Relaxed structures: K2Zn3O4

In K2Zn3O4, one O atom in 16 (site 1 of 2) was replaced by N, F or S. All runs used one cell of 36 atoms, in which the atoms and the lattice relaxed.

N substituting for O (site 1 of 2) in K2Zn3O4 (C2/c), 1 in 16, spin-polarized, relaxed in r2SCAN:
36
Lattice="7.3979 -3.1578 0.0122 -1.2539 6.3352 5.5992 -1.277 -6.3499 5.6107" pbc="T T T"
K 5.563 -2.392 0.097
O 3.127 -2.382 1.607
Zn 4.02 -0.731 2.346
O 5.92 -1.121 2.61
K 1.12 0.762 2.788
K 4.991 -3.951 2.888
O 0.186 -2.066 3.043
Zn 2.096 -2.436 3.302
O 2.977 -0.769 4.021
Zn -0.942 -3.369 4.157
Zn 6.445 -0.099 4.222
O 2.575 -3.936 4.426
O 2.498 2.4 4.399
Zn 3.419 -5.605 5.133
Zn 3.406 0.756 5.13
O 5.345 -5.259 5.389
O 5.317 1.154 5.361
K 0.497 -0.829 5.555
K 4.371 -2.371 5.681
N -0.454 -4.238 5.835
O -0.448 2.055 5.842
Zn 1.45 -3.921 6.093
Zn 1.457 2.43 6.083
O 2.384 -5.56 6.817
O 2.355 0.788 6.808
Zn 5.826 0.15 6.995
Zn 5.787 -6.267 7.053
O 1.907 -2.4 7.215
Zn 2.767 -0.738 7.921
O 4.68 -1.097 8.1
K -0.099 0.798 8.338
K 3.735 -3.932 8.491
O -1.093 -2.066 8.655
Zn 0.825 -2.438 8.868
O 1.727 -0.782 9.608
K -0.731 -0.803 11.136

N substituting for O (site 1 of 2) in K2Zn3O4 (C2/c), 1 in 16, spin-polarized, relaxed in PBEsol:
36
Lattice="7.3571 -3.1441 -0.0123 -1.2585 6.3242 5.6017 -1.2962 -6.3405 5.6117" pbc="T T T"
K 5.537 -2.371 0.075
O 3.1 -2.375 1.601
Zn 3.999 -0.725 2.333
O 5.893 -1.116 2.582
K 1.116 0.768 2.772
K 4.943 -3.95 2.872
O 0.16 -2.051 3.045
Zn 2.065 -2.427 3.288
O 2.952 -0.759 4.003
Zn -0.935 -3.377 4.167
Zn 6.401 -0.097 4.198
O 2.537 -3.919 4.428
O 2.468 2.403 4.393
Zn 3.375 -5.592 5.125
Zn 3.38 0.761 5.121
O 5.286 1.168 5.336
O 5.294 -5.245 5.368
K 0.491 -0.832 5.548
K 4.308 -2.344 5.673
N -0.499 -4.251 5.835
O -0.473 2.04 5.846
Zn 1.386 -3.908 6.084
Zn 1.426 2.431 6.07
O 2.336 -5.547 6.801
O 2.328 0.788 6.795
Zn -1.599 -3.113 7.04
Zn 5.774 0.163 6.973
O 1.877 -2.396 7.212
Zn 2.737 -0.731 7.919
O 4.645 -1.095 8.081
K -0.116 0.809 8.332
K 3.677 -3.938 8.471
O -1.129 -2.054 8.655
Zn 0.785 -2.431 8.856
O 1.686 -0.772 9.594
K -0.768 -0.803 11.127

F substituting for O (site 1 of 2) in K2Zn3O4 (C2/c), 1 in 16, relaxed in r2SCAN (doubtful: the result may have an error that comes from the set-up or the analysis):
36
Lattice="7.4079 -3.2359 -0.0733 -1.3503 6.4204 5.6895 -1.2827 -6.3656 5.643" pbc="T T T"
K 5.594 -2.416 0.064
O 3.175 -2.432 1.611
Zn 4.045 -0.753 2.337
O 5.986 -1.136 2.546
K 1.14 0.818 2.711
K 4.973 -4.006 2.828
O 0.181 -2.071 3.056
Zn 2.097 -2.442 3.284
Zn 6.406 -6.537 4.05
O 2.969 -0.761 3.997
Zn 6.379 -0.116 4.243
O 2.572 -3.978 4.41
O 2.398 2.432 4.449
Zn 3.413 -5.688 5.085
Zn 3.323 0.767 5.157
O 5.395 -5.466 5.344
O 5.236 1.135 5.382
K 0.454 -0.736 5.525
F -0.333 -4.715 5.571
K 0.468 5.558 5.637
K 4.369 -2.354 5.671
O -0.541 2.112 5.951
Zn 1.603 -3.916 6.101
Zn 1.378 2.461 6.16
O 2.432 -5.575 6.823
O 2.275 0.792 6.839
Zn 5.735 0.131 7.015
Zn 5.564 -6.043 7.153
O 1.664 -2.401 7.239
Zn 2.655 -0.751 7.942
O 4.579 -1.148 8.144
K -0.23 0.817 8.437
K 3.597 -3.847 8.655
O -1.233 -1.912 8.835
Zn 0.678 -2.408 8.969
O 1.653 -0.783 9.655

F substituting for O (site 1 of 2) in K2Zn3O4 (C2/c), 1 in 16, relaxed in PBEsol (doubtful: the result may have an error that comes from the set-up or the analysis):
36
Lattice="7.3859 -3.2308 -0.1064 -1.373 6.4069 5.6951 -1.3039 -6.3553 5.652" pbc="T T T"
K 5.554 -2.404 0.049
O 3.153 -2.43 1.6
Zn 4.031 -0.755 2.33
O 5.973 -1.147 2.515
K 1.132 0.831 2.707
K 4.929 -4.014 2.808
O 0.154 -2.069 3.07
Zn 2.071 -2.437 3.267
Zn 6.364 -6.54 4.022
O 2.946 -0.755 3.977
Zn 6.336 -0.117 4.215
O 2.547 -3.97 4.403
O 2.36 2.431 4.444
Zn 3.39 -5.681 5.069
Zn 3.296 0.767 5.148
O 5.372 -5.463 5.322
O 5.208 1.146 5.358
K 0.434 -0.756 5.516
F -0.35 -4.705 5.592
K 0.451 5.549 5.629
K 4.328 -2.336 5.651
O -0.585 2.094 5.957
Zn 1.587 -3.911 6.095
Zn 1.332 2.452 6.147
O 2.433 -5.565 6.813
O 2.239 0.782 6.821
Zn 5.687 0.132 6.992
Zn 5.489 -6.028 7.133
O 1.596 -2.402 7.238
Zn 2.614 -0.759 7.928
O 4.534 -1.167 8.122
K -0.256 0.818 8.428
K 3.54 -3.84 8.653
O -1.285 -1.894 8.842
Zn 0.62 -2.404 8.969
O 1.615 -0.785 9.639

S substituting for O (site 1 of 2) in K2Zn3O4 (C2/c), 1 in 16, relaxed in r2SCAN:
36
Lattice="7.6147 -3.2628 0.0635 -1.3197 6.3909 5.5675 -1.2177 -6.4243 5.6291" pbc="T T T"
K 5.552 -2.433 0.142
O 3.295 -2.489 1.682
Zn 4.133 -0.77 2.417
O 6.049 -1.154 2.639
K 5.114 -4.039 2.882
O 0.304 -2.104 3.029
K 1.049 0.702 2.97
Zn 2.21 -2.506 3.341
O 3.034 -0.81 4.043
Zn 6.622 -6.496 4.126
Zn 6.611 -0.145 4.233
O 2.536 2.392 4.417
O 2.786 -4.001 4.452
Zn 3.638 -5.717 5.119
Zn 3.467 0.73 5.141
O 5.396 1.035 5.345
O 5.553 -5.346 5.391
K 0.681 5.385 5.551
K 4.56 -2.365 5.67
K 0.57 -0.988 5.656
S -0.375 -4.66 5.755
O -0.434 2.157 5.815
Zn 1.48 2.389 6.105
Zn 1.8 -4.062 6.172
O 2.361 0.735 6.792
O 2.733 -5.672 6.875
Zn 6.005 0.115 6.987
Zn 5.921 -6.344 7.092
O 2.049 -2.504 7.26
Zn 2.838 -0.779 7.914
O 4.762 -1.042 8.054
K -0.095 0.831 8.428
K 3.954 -3.971 8.606
O -1.012 -2.133 8.629
Zn 0.906 -2.542 8.862
O 1.783 -0.834 9.588

S substituting for O (site 1 of 2) in K2Zn3O4 (C2/c), 1 in 16, relaxed in PBEsol:
36
Lattice="7.5793 -3.2561 0.0422 -1.328 6.3806 5.5676 -1.2285 -6.4128 5.6272" pbc="T T T"
K 5.52 -2.419 0.123
O 3.274 -2.485 1.669
Zn 4.115 -0.766 2.407
O 6.027 -1.163 2.614
K 5.069 -4.039 2.866
O 0.284 -2.089 3.027
K 1.048 0.708 2.959
Zn 2.185 -2.5 3.324
O 3.012 -0.802 4.026
Zn 6.585 -6.491 4.106
Zn 6.568 -0.145 4.211
O 2.762 -3.987 4.443
O 2.509 2.391 4.409
Zn 3.614 -5.708 5.111
Zn 3.442 0.73 5.135
O 5.366 1.047 5.323
O 5.525 -5.334 5.368
K 0.667 5.383 5.546
K 4.513 -2.349 5.653
K 0.561 -0.995 5.65
S -0.397 -4.657 5.757
O -0.46 2.146 5.816
Zn 1.45 2.387 6.09
Zn 1.766 -4.054 6.155
O 2.332 0.73 6.778
O 2.706 -5.66 6.86
Zn 5.957 0.119 6.966
Zn 5.884 -6.338 7.068
O 2.016 -2.502 7.254
Zn 2.808 -0.777 7.909
O 4.728 -1.053 8.035
K -0.109 0.839 8.427
K 3.901 -3.976 8.585
O -1.043 -2.12 8.629
Zn 0.868 -2.537 8.848
O 1.746 -0.825 9.575
